Trigonal PbHg3ZnS5 from first principles

This crystal was built from CdHg3ZnS5 (R3m; itself made from HgS by substitution) by replacing Cd by Pb.

Our DFT code relaxed the cell in r2SCAN, with our DFT code's soft PAW datasets, plane waves to 500 eV, Gaussian smearing of 0.02 eV. A copy was also relaxed with the hybrid HSE06 (our DFT code) and PBEsol (our DFT code).

Computing times, on virtual CPUs of a shared AMD EPYC server
Method | k-points | One run
r2SCAN (our DFT code) | 7×7×7 | 3.3 min on 1 CPU
PBEsol (our DFT code) | 7×7×7 | 1.9 min on 1 CPU
r2SCAN+rVV10 (our DFT code) | 7×7×7 | 88 s on 1 CPU
MS1 (VASP) | 7×7×7 | not given
HSE06 (our DFT code) | 4×4×4 | 2 min on 2 CPUs
HSE12s+SOC (our DFT code) | 4×4×4 | 4.3 min on 16 CPUs
One run is the wall time to compute the 10-atom cell from scratch, at fixed geometry with those k-points, plus any analysis of its bands, orbitals and charges, which differs between methods. Semilocal runs correct the energies, forces and stresses of HSE06 (our DFT code) and HSE12s+SOC (our DFT code) for a coarse k-mesh, and a single run's time leaves them out.

A machine-learned potential finds that this structure, once disturbed, distorts and gains at least 40 meV per atom. Spin-orbit coupling is left out of the properties listed below, though the crystal holds Hg and Pb. The formation energy's elemental references include the S8 molecule. The HSE06 k-mesh is coarse, which can put its gap about 0.05 eV off.

The crystal is trigonal (R3m). Its primitive cell in JSON:
{"lattice_angstrom": [[4.1141, 0.0, 0.0], [-2.0571, -3.563, 0.0], [0.0, 2.3753, -17.8713]], "species": ["S", "S", "S", "S", "S", "Zn", "Pb", "Hg", "Hg", "Hg"], "fractional": [[0.0383, 0.0765, 0.1148], [0.4547, 0.9094, 0.3641], [0.8534, 0.7067, 0.5601], [0.2515, 0.5029, 0.7544], [0.6502, 0.3003, 0.9505], [0.9941, 0.9882, 0.9822], [0.3981, 0.7963, 0.1944], [0.8052, 0.6104, 0.4156], [0.2031, 0.4062, 0.6093], [0.6015, 0.203, 0.8046]]}

Property | r2SCAN | HSE06 | PBEsol
Band gap (eV) | 0.41 | 0.95 | 0.11
Formation energy (eV/atom) | −0.384 | −0.377 | −0.307
Volume per atom (Å³) | 26.20 | 26.32 | 25.55
Harmonic-mean electron mass (m_e) | 0.096 | 0.142 | n/a

In r2SCAN the gap is direct; the valence edge is mainly S p; the conduction edge is mainly Hg s and S s.

At 0 K, r2SCAN finds a vibration that is very soft or unstable.